Relaxed structures: GaAlN2

Biaxial strain was applied to GaAlN2 in the (001) plane. Positive strain is tensile. The atoms and the rest of the lattice relaxed, so that the only stress is the imposed one.

GaAlN2 (P-4m2), relaxed in HSE06 (VASP):
{"group": "P-4m2", "cell": {"a": 3.136, "c": 8.843}, "sites": [["Al", "2g", 0, 0.5, 0.879], ["Ga", "2g", 0, 0.5, 0.3709], ["N", "1a", 0, 0, 0], ["N", "1d", 0, 0, 0.5], ["N", "2f", 0.5, 0.5, 0.2408]]}

GaAlN2 (P-4m2), -0.8% biaxial strain in the (001) plane, relaxed in r2SCAN (VASP):
{"group": "P-4m2", "cell": {"a": 3.115, "c": 8.932}, "sites": [["Al", "2g", 0, 0.5, 0.8791], ["Ga", "2g", 0, 0.5, 0.3707], ["N", "1a", 0, 0, 0], ["N", "1d", 0, 0, 0.5], ["N", "2f", 0.5, 0.5, 0.2403]]}

GaAlN2 (P-4m2), -0.8% biaxial strain in the (001) plane, relaxed in PBEsol (Quantum ESPRESSO):
{"group": "P-4m2", "cell": {"a": 3.116, "c": 8.932}, "sites": [["Al", "2g", 0, 0.5, 0.8787], ["Ga", "2g", 0, 0.5, 0.3712], ["N", "1a", 0, 0, 0], ["N", "1d", 0, 0, 0.5], ["N", "2f", 0.5, 0.5, 0.2414]]}

GaAlN2 (P-4m2), -0.8% biaxial strain in the (001) plane, relaxed in LDA (VASP):
{"group": "P-4m2", "cell": {"a": 3.093, "c": 8.864}, "sites": [["Al", "2g", 0, 0.5, 0.8784], ["Ga", "2g", 0, 0.5, 0.3715], ["N", "1a", 0, 0, 0], ["N", "1d", 0, 0, 0.5], ["N", "2f", 0.5, 0.5, 0.2421]]}

GaAlN2 (P-4m2), -0.8% biaxial strain in the (001) plane, relaxed in HSE06 (VASP):
{"group": "P-4m2", "cell": {"a": 3.111, "c": 8.919}, "sites": [["Al", "2g", 0, 0.5, 0.8789], ["Ga", "2g", 0, 0.5, 0.371], ["N", "1a", 0, 0, 0], ["N", "1d", 0, 0, 0.5], ["N", "2f", 0.5, 0.5, 0.241]]}

GaAlN2 (P-4m2), +0.8% biaxial strain in the (001) plane, relaxed in r2SCAN (VASP):
{"group": "P-4m2", "cell": {"a": 3.165, "c": 8.775}, "sites": [["Al", "2g", 0, 0.5, 0.8794], ["Ga", "2g", 0, 0.5, 0.3705], ["N", "1a", 0, 0, 0], ["N", "1d", 0, 0, 0.5], ["N", "2f", 0.5, 0.5, 0.2399]]}

GaAlN2 (P-4m2), +0.8% biaxial strain in the (001) plane, relaxed in PBEsol (Quantum ESPRESSO):
{"group": "P-4m2", "cell": {"a": 3.167, "c": 8.773}, "sites": [["Al", "2g", 0, 0.5, 0.879], ["Ga", "2g", 0, 0.5, 0.3709], ["N", "1a", 0, 0, 0], ["N", "1d", 0, 0, 0.5], ["N", "2f", 0.5, 0.5, 0.241]]}

GaAlN2 (P-4m2), +0.8% biaxial strain in the (001) plane, relaxed in LDA (VASP):
{"group": "P-4m2", "cell": {"a": 3.143, "c": 8.704}, "sites": [["Al", "2g", 0, 0.5, 0.8786], ["Ga", "2g", 0, 0.5, 0.3713], ["N", "1a", 0, 0, 0], ["N", "1d", 0, 0, 0.5], ["N", "2f", 0.5, 0.5, 0.2416]]}

GaAlN2 (P-4m2), +0.8% biaxial strain in the (001) plane, relaxed in HSE06 (VASP):
{"group": "P-4m2", "cell": {"a": 3.161, "c": 8.766}, "sites": [["Al", "2g", 0, 0.5, 0.8792], ["Ga", "2g", 0, 0.5, 0.3707], ["N", "1a", 0, 0, 0], ["N", "1d", 0, 0, 0.5], ["N", "2f", 0.5, 0.5, 0.2406]]}

GaAlN2 (P-4m2), +1.6% biaxial strain in the (001) plane, relaxed in r2SCAN (VASP):
{"group": "P-4m2", "cell": {"a": 3.19, "c": 8.695}, "sites": [["Al", "2g", 0, 0.5, 0.8795], ["Ga", "2g", 0, 0.5, 0.3704], ["N", "1a", 0, 0, 0], ["N", "1d", 0, 0, 0.5], ["N", "2f", 0.5, 0.5, 0.2397]]}

GaAlN2 (P-4m2), +1.6% biaxial strain in the (001) plane, relaxed in PBEsol (Quantum ESPRESSO):
{"group": "P-4m2", "cell": {"a": 3.192, "c": 8.689}, "sites": [["Al", "2g", 0, 0.5, 0.8791], ["Ga", "2g", 0, 0.5, 0.3708], ["N", "1a", 0, 0, 0], ["N", "1d", 0, 0, 0.5], ["N", "2f", 0.5, 0.5, 0.2407]]}

GaAlN2 (P-4m2), +1.6% biaxial strain in the (001) plane, relaxed in LDA (VASP):
{"group": "P-4m2", "cell": {"a": 3.168, "c": 8.62}, "sites": [["Al", "2g", 0, 0.5, 0.8788], ["Ga", "2g", 0, 0.5, 0.3711], ["N", "1a", 0, 0, 0], ["N", "1d", 0, 0, 0.5], ["N", "2f", 0.5, 0.5, 0.2414]]}

GaAlN2 (P-4m2), +1.6% biaxial strain in the (001) plane, relaxed in HSE06 (VASP):
{"group": "P-4m2", "cell": {"a": 3.186, "c": 8.685}, "sites": [["Al", "2g", 0, 0.5, 0.8793], ["Ga", "2g", 0, 0.5, 0.3706], ["N", "1a", 0, 0, 0], ["N", "1d", 0, 0, 0.5], ["N", "2f", 0.5, 0.5, 0.2403]]}

GaAlN2 (P-4m2), +1.6% biaxial strain in the (001) plane, other dimensions held, relaxed in r2SCAN (VASP):
{"group": "P-4m2", "cell": {"a": 3.19, "c": 8.855}, "sites": [["Al", "2g", 0, 0.5, 0.8793], ["Ga", "2g", 0, 0.5, 0.3706], ["N", "1a", 0, 0, 0], ["N", "1d", 0, 0, 0.5], ["N", "2f", 0.5, 0.5, 0.2399]]}

GaAlN2 (P-4m2), +1.6% biaxial strain in the (001) plane, other dimensions held, relaxed in PBEsol (Quantum ESPRESSO):
{"group": "P-4m2", "cell": {"a": 3.192, "c": 8.854}, "sites": [["Al", "2g", 0, 0.5, 0.8789], ["Ga", "2g", 0, 0.5, 0.371], ["N", "1a", 0, 0, 0], ["N", "1d", 0, 0, 0.5], ["N", "2f", 0.5, 0.5, 0.241]]}

GaAlN2 (P-4m2), +1.6% biaxial strain in the (001) plane, other dimensions held, relaxed in LDA (VASP):
{"group": "P-4m2", "cell": {"a": 3.168, "c": 8.785}, "sites": [["Al", "2g", 0, 0.5, 0.8785], ["Ga", "2g", 0, 0.5, 0.3713], ["N", "1a", 0, 0, 0], ["N", "1d", 0, 0, 0.5], ["N", "2f", 0.5, 0.5, 0.2417]]}

GaAlN2 (P-4m2), +1.6% biaxial strain in the (001) plane, other dimensions held, relaxed in HSE06 (VASP):
{"group": "P-4m2", "cell": {"a": 3.186, "c": 8.843}, "sites": [["Al", "2g", 0, 0.5, 0.8791], ["Ga", "2g", 0, 0.5, 0.3708], ["N", "1a", 0, 0, 0], ["N", "1d", 0, 0, 0.5], ["N", "2f", 0.5, 0.5, 0.2407]]}
